Relaxed structures: Y3Rh2NiIn3

Films of Y3Rh2NiIn3 with (10-10) faces were cut to different thicknesses. Each has the bulk's composition, and bare surfaces. Indices refer to the conventional cell of the ordered crystal (P-62m). The in-plane lattice was held at the bulk's, and all atoms relaxed.

The (10-10) surface of Y3Rh2NiIn3 (P-62m), 6.4 Å film, relaxed in r2SCAN:
9
Lattice="3.8279 0 0 0 7.4824 0 0 0 18.2596" pbc="T T F"
Y 0 5.459 6.658
Rh 1.914 7.387 7.096
In 1.914 2.739 7.447
Y 0 0.634 9.13
Ni 0 3.781 9.13
In 1.914 5.569 9.13
In 1.914 2.739 10.813
Rh 1.914 7.387 11.164
Y 0 5.459 11.602

The (10-10) surface of Y3Rh2NiIn3 (P-62m), 6.4 Å film, relaxed in PBEsol:
9
Lattice="3.7896 0 0 0 7.4176 0 0 0 18.2596" pbc="T T F"
Y 0 5.42 6.673
Rh 1.895 7.331 7.116
In 1.895 2.709 7.436
Y 0 0.629 9.13
Ni 0 3.731 9.13
In 1.895 5.517 9.13
In 1.895 2.709 10.823
Rh 1.895 7.331 11.144
Y 0 5.42 11.587

The (10-10) surface of Y3Rh2NiIn3 (P-62m), 12.8 Å film, relaxed in r2SCAN:
18
Lattice="3.8279 0 0 0 7.4824 0 0 0 24.6797" pbc="T T F"
Y 0 5.461 6.668
Rh 1.914 7.391 7.113
In 1.914 2.737 7.299
Ni 0 3.741 8.999
Y 0 0.647 9.123
In 1.914 5.572 9.19
In 1.914 2.822 10.637
Rh 1.914 0.007 11.297
Y 0 5.292 11.788
Y 0 1.551 12.892
Rh 1.914 3.748 13.383
In 1.914 6.564 14.043
In 1.914 1.831 15.49
Y 0 4.388 15.557
Ni 0 0 15.681
In 1.914 6.478 17.381
Rh 1.914 3.65 17.566
Y 0 1.72 18.012

The (10-10) surface of Y3Rh2NiIn3 (P-62m), 12.8 Å film, relaxed in PBEsol:
18
Lattice="3.7896 0 0 0 7.4176 0 0 0 24.6797" pbc="T T F"
Y 0 5.42 6.713
Rh 1.895 7.33 7.161
In 1.895 2.696 7.321
Ni 0 3.702 9.009
Y 0 0.643 9.157
In 1.895 5.527 9.221
In 1.895 2.802 10.66
Rh 1.895 0.012 11.304
Y 0 5.247 11.791
Y 0 1.538 12.889
Rh 1.895 3.721 13.376
In 1.895 6.51 14.019
In 1.895 1.818 15.458
Y 0 4.352 15.523
Ni 0 7.411 15.671
In 1.895 6.405 17.359
Rh 1.895 3.621 17.519
Y 0 1.711 17.966

The (10-10) surface of Y3Rh2NiIn3 (P-62m), 19.3 Å film, relaxed in r2SCAN:
27
Lattice="3.8279 0 0 0 7.4824 0 0 0 31.0998" pbc="T T F"
Y 0 5.464 6.648
Rh 1.914 7.387 7.083
In 1.914 2.735 7.284
Ni 0 3.746 8.96
Y 0 0.649 9.095
In 1.914 5.574 9.162
In 1.914 2.817 10.608
Rh 1.914 0.018 11.25
Y 0 5.273 11.747
Y 0 1.554 12.891
Rh 1.914 3.731 13.355
In 1.914 6.556 13.955
Ni 0 0.004 15.55
In 1.914 1.859 15.55
Y 0 4.399 15.55
In 1.914 6.556 17.144
Rh 1.914 3.731 17.745
Y 0 1.554 18.209
Y 0 5.273 19.352
Rh 1.914 0.018 19.85
In 1.914 2.817 20.492
In 1.914 5.574 21.938
Y 0 0.649 22.004
Ni 0 3.746 22.139
In 1.914 2.735 23.816
Rh 1.914 7.387 24.017
Y 0 5.464 24.452

The (10-10) surface of Y3Rh2NiIn3 (P-62m), 19.3 Å film, relaxed in PBEsol:
27
Lattice="3.7896 0 0 0 7.4176 0 0 0 31.0998" pbc="T T F"
Y 0 5.424 6.72
Rh 1.895 7.326 7.161
In 1.895 2.691 7.328
Ni 0 3.706 8.995
Y 0 0.644 9.158
In 1.895 5.526 9.222
In 1.895 2.798 10.658
Rh 1.895 0.023 11.285
Y 0 5.227 11.78
Y 0 1.541 12.918
Rh 1.895 3.698 13.378
In 1.895 6.497 13.958
Ni 0 0.003 15.55
In 1.895 1.853 15.55
Y 0 4.369 15.55
In 1.895 6.497 17.142
Rh 1.895 3.698 17.722
Y 0 1.541 18.182
Y 0 5.227 19.32
Rh 1.895 0.023 19.815
In 1.895 2.798 20.441
Y 0 0.644 21.942
In 1.895 5.526 21.878
Ni 0 3.706 22.105
In 1.895 2.691 23.771
Rh 1.895 7.326 23.939
Y 0 5.424 24.38
